Relaxed structures: Sc12Ga4CN15

A second C atom was put on N sites at different distances from the first, in C-doped Sc3GaN4. All runs used one cell of 32 atoms, in which the atoms and the lattice relaxed.

Sc12Ga4CN15 (R3m), spin-polarized, relaxed in r2SCAN:
{"group": "R3m", "cell": {"a": 6.331, "c": 30.307}, "sites": [["C", "3a", 0, 0, 0.3685], ["Ga", "3a", 0, 0, 0.9993], ["Ga", "9b", 0.1698, 0.3396, 0.3347], ["N", "3a", 0, 0, 0.1237], ["N", "3a", 0, 0, 0.6287], ["N", "3a", 0, 0, 0.8758], ["N", "9b", 0.0001, 0.5001, 0.8761], ["N", "9b", 0.0008, 0.5004, 0.1236], ["N", "9b", 0.0044, 0.5022, 0.627], ["N", "9b", 0.1668, 0.3335, 0.7058], ["Sc", "3a", 0, 0, 0.2537], ["Sc", "3a", 0, 0, 0.4996], ["Sc", "3a", 0, 0, 0.7481], ["Sc", "9b", 0.0005, 0.5002, 0.2526], ["Sc", "9b", 0.0048, 0.5024, 0.7473], ["Sc", "9b", 0.1667, 0.3335, 0.8337]]}

Sc12Ga4CN15 (R3m), spin-polarized, relaxed in PBE (doubtful):
{"group": "R3m", "cell": {"a": 6.353, "c": 30.563}, "sites": [["C", "3a", 0, 0, 0.6296], ["Ga", "3a", 0, 0, 0.0005], ["Ga", "9b", 0.1672, 0.3345, 0.3321], ["N", "3a", 0, 0, 0.1245], ["N", "3a", 0, 0, 0.3718], ["N", "3a", 0, 0, 0.8758], ["N", "9b", 0, 0.5, 0.1241], ["N", "9b", 0.0006, 0.5003, 0.8759], ["N", "9b", 0.0008, 0.5004, 0.6272], ["N", "9b", 0.1689, 0.3377, 0.7074], ["Sc", "3a", 0, 0, 0.2522], ["Sc", "3a", 0, 0, 0.5], ["Sc", "3a", 0, 0, 0.7472], ["Sc", "9b", 0.1668, 0.3335, 0.0807], ["Sc", "9b", 0.1669, 0.3338, 0.833], ["Sc", "9b", 0.1675, 0.3349, 0.5856]]}

Sc6Ga2CN7 (Cm), close pair, relaxed in r2SCAN:
{"group": "Cm", "cell": {"a": 11.158, "b": 6.311, "c": 11.071, "beta": 113.55}, "sites": [["C", "2a", 0.1639, 0.5, 0.9103], ["C", "2a", 0.3341, 0.5, 0.0843], ["Ga", "2a", 0.0124, 0.5, 0.9852], ["Ga", "2a", 0.474, 0.5, 0.0058], ["Ga", "4b", 0.2306, 0.2211, 0.0143], ["N", "2a", 0.1162, 0, 0.3704], ["N", "2a", 0.1175, 0.5, 0.3679], ["N", "2a", 0.1474, 0, 0.8765], ["N", "2a", 0.3538, 0, 0.1284], ["N", "2a", 0.3853, 0.5, 0.6267], ["N", "2a", 0.3867, 0, 0.6257], ["N", "4b", 0.1068, 0.2446, 0.1204], ["N", "4b", 0.1344, 0.252, 0.6255], ["N", "4b", 0.3687, 0.2529, 0.3712], ["N", "4b", 0.3997, 0.2479, 0.8709], ["Sc", "2a", 0.0023, 0, 0.4977], ["Sc", "2a", 0.0031, 0.5, 0.5032], ["Sc", "2a", 0.2353, 0.5, 0.2468], ["Sc", "2a", 0.2366, 0, 0.2507], ["Sc", "2a", 0.2697, 0, 0.7599], ["Sc", "2a", 0.2702, 0.5, 0.7575], ["Sc", "4b", 0.0174, 0.2434, 0.7555], ["Sc", "4b", 0.2523, 0.2496, 0.502], ["Sc", "4b", 0.486, 0.2428, 0.2416]]}

Sc6Ga2CN7 (Cm), close pair, relaxed in PBE:
{"group": "Cm", "cell": {"a": 11.211, "b": 6.347, "c": 11.131, "beta": 113.65}, "sites": [["C", "2a", 0.1646, 0.5, 0.91], ["C", "2a", 0.3331, 0.5, 0.0841], ["Ga", "2a", 0.0126, 0.5, 0.9848], ["Ga", "2a", 0.4734, 0.5, 0.0063], ["Ga", "4b", 0.2305, 0.221, 0.0144], ["N", "2a", 0.1164, 0, 0.371], ["N", "2a", 0.1174, 0.5, 0.368], ["N", "2a", 0.1478, 0, 0.8751], ["N", "2a", 0.3541, 0, 0.1299], ["N", "2a", 0.3855, 0.5, 0.6266], ["N", "2a", 0.3868, 0, 0.6253], ["N", "4b", 0.1064, 0.2446, 0.1215], ["N", "4b", 0.1343, 0.2523, 0.6251], ["N", "4b", 0.3685, 0.2533, 0.3713], ["N", "4b", 0.3994, 0.2481, 0.8695], ["Sc", "2a", 0.0023, 0, 0.4975], ["Sc", "2a", 0.0033, 0.5, 0.5036], ["Sc", "2a", 0.2353, 0.5, 0.2475], ["Sc", "2a", 0.2365, 0, 0.2514], ["Sc", "2a", 0.27, 0, 0.7593], ["Sc", "2a", 0.2705, 0.5, 0.7568], ["Sc", "4b", 0.0178, 0.2433, 0.7551], ["Sc", "4b", 0.2524, 0.2496, 0.5021], ["Sc", "4b", 0.486, 0.2425, 0.2425]]}

Sc6Ga2CN7 (R-3m), middle pair, relaxed in r2SCAN:
{"group": "R-3m", "cell": {"a": 6.337, "c": 30.493}, "sites": [["C", "6c", 0, 0, 0.131], ["Ga", "3b", 0, 0, 0.5], ["Ga", "9d", 0, 0.5, 0.5], ["N", "6c", 0, 0, 0.3755], ["N", "18h", 0.0008, 0.5004, 0.3758], ["N", "18h", 0.0055, 0.5028, 0.1262], ["Sc", "3a", 0, 0, 0], ["Sc", "6c", 0, 0, 0.2475], ["Sc", "9e", 0, 0.5, 0], ["Sc", "18h", 0.002, 0.501, 0.2476]]}

Sc6Ga2CN7 (R-3m), middle pair, relaxed in PBE:
{"group": "R-3m", "cell": {"a": 6.371, "c": 30.613}, "sites": [["C", "6c", 0, 0, 0.3691], ["Ga", "3a", 0, 0, 0], ["Ga", "9e", 0, 0.5, 0], ["N", "6c", 0, 0, 0.1246], ["N", "18h", 0.0006, 0.5003, 0.8757], ["N", "18h", 0.0056, 0.5028, 0.6256], ["Sc", "3b", 0, 0, 0.5], ["Sc", "6c", 0, 0, 0.2523], ["Sc", "9d", 0, 0.5, 0.5], ["Sc", "18h", 0.0019, 0.5009, 0.7477]]}

Sc6Ga2CN7 (Cm), far pair, relaxed in r2SCAN:
{"group": "Cm", "cell": {"a": 10.978, "b": 6.329, "c": 10.828, "beta": 109.97}, "sites": [["C", "2a", 0.1241, 0.5, 0.3724], ["C", "2a", 0.1307, 0.5, 0.8901], ["Ga", "2a", 0.0009, 0, 0.0012], ["Ga", "2a", 0.4997, 0, 0.9967], ["Ga", "4b", 0.2487, 0.2478, 0.9959], ["N", "2a", 0.124, 0, 0.3729], ["N", "2a", 0.1276, 0, 0.8817], ["N", "2a", 0.3691, 0, 0.1124], ["N", "2a", 0.3748, 0.5, 0.1195], ["N", "2a", 0.3765, 0, 0.6292], ["N", "2a", 0.377, 0.5, 0.6291], ["N", "4b", 0.1211, 0.2453, 0.1191], ["N", "4b", 0.1267, 0.2488, 0.6297], ["N", "4b", 0.3737, 0.2499, 0.3719], ["N", "4b", 0.3785, 0.2506, 0.8825], ["Sc", "2a", 0.2465, 0.5, 0.239], ["Sc", "2a", 0.247, 0, 0.243], ["Sc", "2a", 0.2527, 0, 0.7575], ["Sc", "2a", 0.254, 0.5, 0.7574], ["Sc", "2a", 0.4997, 0.5, 0.4985], ["Sc", "2a", 0.4997, 0, 0.5022], ["Sc", "4b", 0.003, 0.2474, 0.7582], ["Sc", "4b", 0.2508, 0.2476, 0.501], ["Sc", "4b", 0.4955, 0.251, 0.2402]]}

Sc6Ga2CN7 (Cm), far pair, relaxed in PBE:
{"group": "Cm", "cell": {"a": 11.036, "b": 6.361, "c": 10.876, "beta": 109.98}, "sites": [["C", "2a", 0.1243, 0.5, 0.3728], ["C", "2a", 0.1305, 0.5, 0.8895], ["Ga", "2a", 0.0007, 0, 0.0013], ["Ga", "2a", 0.5, 0, 0.9965], ["Ga", "4b", 0.2481, 0.2486, 0.9957], ["N", "2a", 0.1242, 0, 0.3734], ["N", "2a", 0.1272, 0, 0.8802], ["N", "2a", 0.3694, 0, 0.1133], ["N", "2a", 0.3755, 0.5, 0.1212], ["N", "2a", 0.3764, 0, 0.6286], ["N", "2a", 0.3769, 0.5, 0.6286], ["N", "4b", 0.1217, 0.2453, 0.1207], ["N", "4b", 0.1266, 0.2489, 0.6293], ["N", "4b", 0.3738, 0.2499, 0.3724], ["N", "4b", 0.378, 0.2507, 0.881], ["Sc", "2a", 0.2467, 0.5, 0.2397], ["Sc", "2a", 0.2472, 0, 0.2436], ["Sc", "2a", 0.2526, 0, 0.757], ["Sc", "2a", 0.2538, 0.5, 0.7568], ["Sc", "2a", 0.4996, 0, 0.5021], ["Sc", "2a", 0.4997, 0.5, 0.4985], ["Sc", "4b", 0.003, 0.2475, 0.7576], ["Sc", "4b", 0.2508, 0.2477, 0.5009], ["Sc", "4b", 0.4957, 0.2509, 0.2408]]}
